Relaxed structures: W2MoReTe8

A uniaxial stress strained W2MoReTe8 along [100]. Positive strain is tensile. Indices refer to the conventional cell of the ordered crystal (Pm). The atoms and the rest of the lattice relaxed, so that the only stress is the imposed one.

W2MoReTe8 (Pm), -1.6% uniaxial strain along [100], relaxed in PBE+D3(BJ) (VASP):
{"group": "Pm", "cell": {"a": 6.195, "b": 3.462, "c": 13.69, "beta": 94.32}, "sites": [["Mo", "1a", 0.6835, 0, 0.4948], ["Re", "1b", 0.3146, 0.5, 0.5049], ["Te", "1a", 0.0556, 0, 0.3932], ["Te", "1a", 0.4453, 0, 0.649], ["Te", "1a", 0.5918, 0, 0.1077], ["Te", "1a", 0.8976, 0, 0.8457], ["Te", "1b", 0.1013, 0.5, 0.1541], ["Te", "1b", 0.4081, 0.5, 0.8922], ["Te", "1b", 0.5519, 0.5, 0.3504], ["Te", "1b", 0.9507, 0.5, 0.608], ["W", "1a", 0.1801, 0, 0.0083], ["W", "1b", 0.8196, 0.5, 0.9915]]}

W2MoReTe8 (Pm), -0.8% uniaxial strain along [100], relaxed in PBE+D3(BJ) (VASP):
{"group": "Pm", "cell": {"a": 6.245, "b": 3.454, "c": 13.649, "beta": 94.7}, "sites": [["Mo", "1a", 0.6839, 0, 0.4951], ["Re", "1b", 0.3137, 0.5, 0.5046], ["Te", "1a", 0.053, 0, 0.3932], ["Te", "1a", 0.4474, 0, 0.6491], ["Te", "1a", 0.5925, 0, 0.1075], ["Te", "1a", 0.8967, 0, 0.8454], ["Te", "1b", 0.1026, 0.5, 0.1544], ["Te", "1b", 0.4079, 0.5, 0.8924], ["Te", "1b", 0.5493, 0.5, 0.3504], ["Te", "1b", 0.953, 0.5, 0.6079], ["W", "1a", 0.1804, 0, 0.0083], ["W", "1b", 0.8198, 0.5, 0.9916]]}

W2MoReTe8 (Pm), +0.8% uniaxial strain along [100], relaxed in PBE+D3(BJ) (VASP):
{"group": "Pm", "cell": {"a": 6.346, "b": 3.44, "c": 13.568, "beta": 95.24}, "sites": [["Mo", "1a", 0.6842, 0, 0.4956], ["Re", "1b", 0.3125, 0.5, 0.5042], ["Te", "1a", 0.049, 0, 0.3933], ["Te", "1a", 0.4504, 0, 0.6492], ["Te", "1a", 0.5933, 0, 0.1074], ["Te", "1a", 0.8954, 0, 0.8451], ["Te", "1b", 0.1046, 0.5, 0.1548], ["Te", "1b", 0.4077, 0.5, 0.8926], ["Te", "1b", 0.5454, 0.5, 0.3504], ["Te", "1b", 0.9566, 0.5, 0.6077], ["W", "1a", 0.1809, 0, 0.008], ["W", "1b", 0.8199, 0.5, 0.9919]]}

W2MoReTe8 (Pm), +1.6% uniaxial strain along [100], relaxed in PBE+D3(BJ) (VASP):
{"group": "Pm", "cell": {"a": 6.396, "b": 3.434, "c": 13.527, "beta": 95.48}, "sites": [["Mo", "1a", 0.6843, 0, 0.4957], ["Re", "1b", 0.3122, 0.5, 0.504], ["Te", "1a", 0.0474, 0, 0.3934], ["Te", "1a", 0.4518, 0, 0.6492], ["Te", "1a", 0.5936, 0, 0.1074], ["Te", "1a", 0.8948, 0, 0.845], ["Te", "1b", 0.1054, 0.5, 0.1549], ["Te", "1b", 0.4077, 0.5, 0.8926], ["Te", "1b", 0.5436, 0.5, 0.3503], ["Te", "1b", 0.9582, 0.5, 0.6076], ["W", "1a", 0.1813, 0, 0.0078], ["W", "1b", 0.8199, 0.5, 0.9922]]}

W2MoReTe8 (Pm), +1.6% uniaxial strain along [100], other dimensions held, relaxed in PBE+D3(BJ) (VASP):
{"group": "Pm", "cell": {"a": 6.396, "b": 3.447, "c": 13.607, "beta": 95.06}, "sites": [["Mo", "1a", 0.6842, 0, 0.4956], ["Re", "1b", 0.3122, 0.5, 0.5042], ["Te", "1a", 0.0497, 0, 0.3942], ["Te", "1a", 0.4498, 0, 0.6483], ["Te", "1a", 0.5921, 0, 0.1066], ["Te", "1a", 0.8963, 0, 0.8459], ["Te", "1b", 0.104, 0.5, 0.1539], ["Te", "1b", 0.4092, 0.5, 0.8933], ["Te", "1b", 0.5454, 0.5, 0.3512], ["Te", "1b", 0.9559, 0.5, 0.6069], ["W", "1a", 0.1809, 0, 0.0076], ["W", "1b", 0.8203, 0.5, 0.9922]]}
